Relaxed structures: Rh3Pb2Se2

One point defect at a time was put into Rh3Pb2Se2: Se vacancy; Pb vacancy (8-fold site); Pb vacancy (6-fold site). The perfect cell has 28 atoms. Its lattice was held, and the atoms relaxed.

Rh3Pb2Se2 (R-3m), relaxed in PBEsol (Quantum ESPRESSO):
{"group": "R-3m", "cell": {"a": 5.718, "c": 14.381}, "sites": [["Pb", "3a", 0, 0, 0], ["Pb", "3b", 0, 0, 0.5], ["Rh", "9e", 0, 0.5, 0], ["Se", "6c", 0, 0, 0.2109]]}

A neutral Se vacancy in Rh3Pb2Se2 (R-3m), 28-atom cell, relaxed in PBEsol (Quantum ESPRESSO):
{"group": "R3m", "cell": {"a": 11.436, "c": 14.381}, "sites": [["Pb", "3a", 0, 0, 0.0052], ["Pb", "3a", 0, 0, 0.4964], ["Pb", "9b", 0.0161, 0.5081, 0.4981], ["Pb", "9b", 0.1683, 0.3367, 0.3367], ["Rh", "9b", 0.0793, 0.1587, 0.6672], ["Rh", "9b", 0.1687, 0.0843, 0.3305], ["Rh", "18c", 0.0843, 0.4175, 0.6658], ["Se", "3a", 0, 0, 0.2095], ["Se", "9b", 0.0003, 0.5002, 0.7883], ["Se", "9b", 0.0073, 0.5036, 0.2141]]}

A neutral Pb vacancy (8-fold site) in Rh3Pb2Se2 (R-3m), 28-atom cell, relaxed in PBEsol (Quantum ESPRESSO):
{"group": "R-3m", "cell": {"a": 11.436, "c": 14.381}, "sites": [["Pb", "3b", 0, 0, 0.5], ["Pb", "9d", 0, 0.5, 0.5], ["Pb", "9e", 0, 0.5, 0], ["Rh", "18f", 0, 0.2584, 0], ["Rh", "18h", 0.0819, 0.1639, 0.6624], ["Se", "6c", 0, 0, 0.211], ["Se", "18h", 0.0062, 0.5031, 0.7878]]}

A neutral Pb vacancy (6-fold site) in Rh3Pb2Se2 (R-3m), 28-atom cell, relaxed in PBEsol (Quantum ESPRESSO):
{"group": "R-3m", "cell": {"a": 11.436, "c": 14.381}, "sites": [["Pb", "3a", 0, 0, 0], ["Pb", "9d", 0, 0.5, 0.5], ["Pb", "9e", 0, 0.5, 0], ["Rh", "18f", 0, 0.249, 0], ["Rh", "18h", 0.0856, 0.1711, 0.6831], ["Se", "6c", 0, 0, 0.2025], ["Se", "18h", 0.0161, 0.5081, 0.2158]]}
